Relaxed structures: Al5P4As

In Al5P4As, every Al atom was replaced by Ga or In. Each began in the structure of Al5P4As, and the atoms and the lattice relaxed within its symmetry.

Al5P4As (Imm2), relaxed in LDA (GPAW):
{"group": "Imm2", "cell": {"a": 3.875, "b": 19.362, "c": 5.472}, "sites": [["Al", "2a", 0, 0, 0.0128], ["Al", "4d", 0, 0.1999, 0.9969], ["Al", "4d", 0, 0.3968, 0.9966], ["As", "2b", 0, 0.5, 0.2494], ["P", "4d", 0, 0.1015, 0.2505], ["P", "4d", 0, 0.2986, 0.2499]]}

Ga5P4As (Imm2), relaxed in LDA (GPAW):
{"group": "Imm2", "cell": {"a": 3.874, "b": 19.353, "c": 5.469}, "sites": [["As", "2b", 0, 0.5, 0.7504], ["Ga", "2a", 0, 0, 0.9876], ["Ga", "4d", 0, 0.1999, 0.003], ["Ga", "4d", 0, 0.3969, 0.0032], ["P", "4d", 0, 0.1014, 0.7495], ["P", "4d", 0, 0.2986, 0.7502]]}

In5P4As (Imm2), relaxed in LDA (GPAW):
{"group": "Imm2", "cell": {"a": 4.143, "b": 20.702, "c": 5.849}, "sites": [["As", "2b", 0, 0.5, 0.2491], ["In", "2a", 0, 0, 0.0123], ["In", "4d", 0, 0.1998, 0.9968], ["In", "4d", 0, 0.3969, 0.9969], ["P", "4d", 0, 0.1014, 0.2506], ["P", "4d", 0, 0.2986, 0.2499]]}

Ga5P4As (Imm2), held on the lattice of Al5P4As, relaxed in r2SCAN (VASP):
{"group": "Imm2", "cell": {"a": 3.899, "b": 19.49, "c": 5.509}, "sites": [["As", "2b", 0, 0.5, 0.25], ["Ga", "2a", 0, 0, 0.0134], ["Ga", "4d", 0, 0.1999, 0.9969], ["Ga", "4d", 0, 0.3967, 0.9965], ["P", "4d", 0, 0.1015, 0.2504], ["P", "4d", 0, 0.2986, 0.2496]]}

Ga5P4As (Imm2), held on the lattice of Al5P4As, relaxed in PBEsol (VASP):
{"group": "Imm2", "cell": {"a": 3.9, "b": 19.49, "c": 5.508}, "sites": [["As", "2b", 0, 0.5, 0.2498], ["Ga", "2a", 0, 0, 0.014], ["Ga", "4d", 0, 0.1999, 0.9967], ["Ga", "4d", 0, 0.3965, 0.9963], ["P", "4d", 0, 0.1015, 0.2505], ["P", "4d", 0, 0.2985, 0.2497]]}

Ga5P4As (Imm2), held on the lattice of Al5P4As, relaxed in LDA (GPAW):
{"group": "Imm2", "cell": {"a": 3.875, "b": 19.362, "c": 5.472}, "sites": [["As", "2b", 0, 0.5, 0.2496], ["Ga", "2a", 0, 0, 0.0124], ["Ga", "4d", 0, 0.1999, 0.997], ["Ga", "4d", 0, 0.3969, 0.9968], ["P", "4d", 0, 0.1014, 0.2505], ["P", "4d", 0, 0.2986, 0.2498]]}
